Relaxed structures: Ga3N2P

The amount of C in Ga3N2P was varied, by putting it in place of one N atom (site 1 of 2) in cells of 36 and 12 atoms. In each cell the atoms and the lattice relaxed.

Ga3N2P (P63mc), relaxed in r2SCAN (GPAW):
{"group": "P6_3mc", "cell": {"a": 3.413, "c": 17.017}, "sites": [["Ga", "2b", "1/3", "2/3", 0.0006], ["Ga", "2b", "1/3", "2/3", 0.3515], ["Ga", "2b", "1/3", "2/3", 0.6497], ["N", "2b", "1/3", "2/3", 0.1165], ["N", "2b", "1/3", "2/3", 0.4678], ["P", "2b", "1/3", "2/3", 0.7889]]}

Ga3N2P (P63mc), relaxed in PBE (SIESTA):
{"group": "P6_3mc", "cell": {"a": 3.451, "c": 17.198}, "sites": [["Ga", "2b", "1/3", "2/3", 0.0006], ["Ga", "2b", "1/3", "2/3", 0.3515], ["Ga", "2b", "1/3", "2/3", 0.65], ["N", "2b", "1/3", "2/3", 0.1162], ["N", "2b", "1/3", "2/3", 0.4672], ["P", "2b", "1/3", "2/3", 0.7894]]}

C substituting for N (site 1 of 2) in Ga3N2P (P63mc), 8.33% C, relaxed in PBEsol (VASP):
{"group": "P31m", "cell": {"a": 5.829, "c": 17.094}, "sites": [["C", "1a", 0, 0, 0.8825], ["Ga", "1a", 0, 0, 0.3494], ["Ga", "1a", 0, 0, 0.6482], ["Ga", "1a", 0, 0, 0.9971], ["Ga", "2b", "1/3", "2/3", 0.3506], ["Ga", "2b", "1/3", "2/3", 0.6446], ["Ga", "2b", "1/3", "2/3", 0.9983], ["Ga", "3c", 0, 0.6647, 0.1474], ["Ga", "3c", 0, 0.6681, 0.4984], ["Ga", "3c", 0, 0.6689, 0.853], ["N", "1a", 0, 0, 0.5329], ["N", "2b", "1/3", "2/3", 0.5304], ["N", "2b", "1/3", "2/3", 0.8841], ["N", "3c", 0, 0.6633, 0.0351], ["N", "3c", 0, 0.6676, 0.3838], ["P", "1a", 0, 0, 0.2115], ["P", "2b", "1/3", "2/3", 0.2132], ["P", "3c", 0, 0.6621, 0.711]]}

C substituting for N (site 1 of 2) in Ga3N2P (P63mc), 8.33% C, relaxed in PBE (SIESTA):
{"group": "P31m", "cell": {"a": 5.94, "c": 17.374}, "sites": [["C", "1a", 0, 0, 0.8829], ["Ga", "1a", 0, 0, 0.3491], ["Ga", "1a", 0, 0, 0.6483], ["Ga", "1a", 0, 0, 0.9972], ["Ga", "2b", "1/3", "2/3", 0.3504], ["Ga", "2b", "1/3", "2/3", 0.645], ["Ga", "2b", "1/3", "2/3", 0.9984], ["Ga", "3c", 0, 0.6646, 0.1477], ["Ga", "3c", 0, 0.668, 0.4983], ["Ga", "3c", 0, 0.6703, 0.8533], ["N", "1a", 0, 0, 0.5327], ["N", "2b", "1/3", "2/3", 0.5305], ["N", "2b", "1/3", "2/3", 0.8841], ["N", "3c", 0, 0.6632, 0.0352], ["N", "3c", 0, 0.6676, 0.3837], ["P", "1a", 0, 0, 0.211], ["P", "2b", "1/3", "2/3", 0.2127], ["P", "3c", 0, 0.6625, 0.7106]]}

C substituting for N (site 1 of 2) in Ga3N2P (P63mc), 25% C, relaxed in PBEsol (VASP):
12
Lattice="3.3485 0 0 -1.6743 2.8999 0 0 0 17.3812" pbc="T T T"
Ga 0 1.933 0.039
C 0 1.933 2.022
Ga 1.674 0.967 2.499
P 1.674 0.967 5.035
Ga 0 1.933 6.228
N 0 1.933 8.188
Ga 1.674 0.967 8.75
N 1.674 0.967 10.711
Ga 0 1.933 11.29
P 0 1.933 13.646
Ga 1.674 0.967 14.826
N 1.674 0.967 16.709

C substituting for N (site 1 of 2) in Ga3N2P (P63mc), 25% C, relaxed in r2SCAN (GPAW):
12
Lattice="3.3839 0 0 -1.6919 2.9305 0 0 0 17.4944" pbc="T T T"
Ga 0 1.954 0.022
C 0 1.954 2.027
Ga 1.692 0.977 2.53
P 1.692 0.977 5.088
Ga 0 1.954 6.268
N 0 1.954 8.251
Ga 1.692 0.977 8.81
N 1.692 0.977 10.785
Ga 0 1.954 11.359
P 0 1.954 13.729
Ga 1.692 0.977 14.903
N 1.692 0.977 16.82

C substituting for N (site 1 of 2) in Ga3N2P (P63mc), 25% C, relaxed in PBE (SIESTA):
12
Lattice="3.4117 0 0 -1.7058 2.9546 0 0 0 17.6764" pbc="T T T"
Ga 0 1.97 0.031
C 0 1.97 2.043
Ga 1.706 0.985 2.523
P 1.706 0.985 5.134
Ga 0 1.97 6.336
N 0 1.97 8.333
Ga 1.706 0.985 8.906
N 1.706 0.985 10.899
Ga 0 1.97 11.49
P 0 1.97 13.887
Ga 1.706 0.985 15.071
N 1.706 0.985 16.987
